CuIn4ScO8 (F-43m)

This crystal was built from CuIn4AlO8 (F-43m; itself made from ZnGa2O4 by substitution) by replacing Al by Sc.

Method
r2SCAN: meta-GGA DFT (VASP), gave the structure
PBEsol: plane-wave DFT (VASP), relaxed for itself
MACE-MPA-0: machine-learned potential, relaxed for itself

Computing times, on virtual CPUs of a shared Intel Xeon server
Method | k-points | One run
r2SCAN (VASP) | 7×7×7 | not given
r2SCAN (GPAW) | 7×7×7 | 22 min on 8 CPUs
PBEsol (VASP) | 7×7×7 | not given
HSE06 (VASP) | 6×6×6 | not given
MACE-MPA-0 | n/a | under 1 s on 1 CPU
One run is the wall time to compute the 14-atom cell from scratch, at fixed geometry with those k-points, plus any analysis of its bands, orbitals and charges, which differs between methods. HSE06 (VASP) takes its exact exchange from every second k-point along each axis.

Structure
The crystal is cubic (F-43m). Its primitive cell in extended XYZ format, in Å:
14
Lattice="-3.1964 -3.1964 4.5204 0 -6.3928 0 3.1964 -3.1964 4.5204" pbc="T T T"
O 1.494 -6.393 3.464
O 0 -1.678 1.187
O 0 -4.714 1.187
O 1.518 -3.196 3.334
O 0 -4.899 5.577
O -1.494 -6.393 3.464
O -1.518 -3.196 3.334
O 0 -7.887 5.577
Sc 0 0 0
Cu 0 -9.589 6.781
In 0 -4.823 3.411
In -1.57 -6.393 5.63
In 1.57 -6.393 5.63
In 0 -7.962 3.411

Sc has 4 O at 2.06 Å; In has 6 O at 2.17 to 2.23 Å; Cu has 4 O at 2.09 Å.

Properties
Property | r2SCAN | PBEsol | MACE-MPA-0
Formation energy (eV/atom) | −1.947 | −1.768 | −1.835
Volume per atom (Å³) | 13.20 | 13.08 | 13.50
Bulk modulus (GPa) | n/a | n/a | 121

It has no band gap in r2SCAN.

Stability
At 0 K, MACE-MPA-0 finds no imaginary vibration at the zone centre.